Orthorhombic Sc5AgSe4S4 from first principles

Sc5AgSe4S4 was modelled from Sc5AgS8 (F-43m) by replacing 50% of the S by Se in an ordered pattern.

The geometry is from HSE06 (VASP, 450 eV cutoff) under symmetry constraints. Values from r2SCAN (VASP) and the machine-learned potential PET-OMat-S follow a separate relaxation.

Computing times, on virtual CPUs of a shared Intel Xeon server
Method | k-points | One run
HSE06 (VASP) | 2×2×2 | 6.1 min on 12 CPUs
r2SCAN (VASP) | 4×4×4 | 5.2 min on 2 CPUs
SCAN0 (VASP) | 2×2×2 | 8.7 min on 8 CPUs
PET-OMat-S | n/a | under 1 s on 1 CPU
One run is the wall time to compute the 14-atom cell from scratch, at fixed geometry with those k-points, plus any analysis of its bands, orbitals and charges, which differs between methods. Semilocal runs correct the energies, forces and stresses of HSE06 (VASP) for a coarse k-mesh, and a single run's time leaves them out.

The formation energy's elemental references include the S8 molecule. The HSE06 k-mesh is coarse, which can put its gap about 0.05 eV off.

The crystal is orthorhombic (Imm2). Its primitive cell in extended XYZ format, in Å:
14
Lattice="7.7495 0.0457 -0.0091 3.9143 6.7798 0 3.8805 2.2795 6.3089" pbc="T T T"
S 7.753 2.523 3.856
S 9.52 5.583 3.856
S 3.882 4.266 0.869
S 2.161 1.285 0.869
Se 7.748 4.566 0.841
Se 5.879 5.646 3.893
Se 3.899 2.269 3.862
Se 5.757 1.196 0.826
Sc 11.475 6.935 4.575
Sc 7.784 6.896 2.328
Sc 7.769 4.554 5.61
Sc 5.748 3.371 2.328
Sc 9.78 3.393 2.326
Ag 4.139 6.65 0.184

Property | Method and value
Band gap (eV) | HSE06 gives 2.24, r2SCAN gives 1.58
Formation energy (eV/atom) | HSE06 gives −1.817, r2SCAN gives −1.844, PET-OMat-S gives −1.589
Volume per atom (Å³) | HSE06 gives 23.61, r2SCAN gives 23.60, PET-OMat-S gives 23.84
Bulk modulus (GPa) | PET-OMat-S gives 62

In HSE06 the gap is direct; the conduction edge is mainly Sc d. SCAN0 typically makes a semiconductor's gap 0.7 eV too wide. The hybrid SCAN0 in the program VASP disagrees on the band gap, giving 3.17 eV.

At 0 K, PET-OMat-S finds no imaginary vibration at the zone centre. Its HSE06 energy of mixing from Sc5AgS8 and Sc5AgSe8 in the F-43m structure is +5 meV/atom.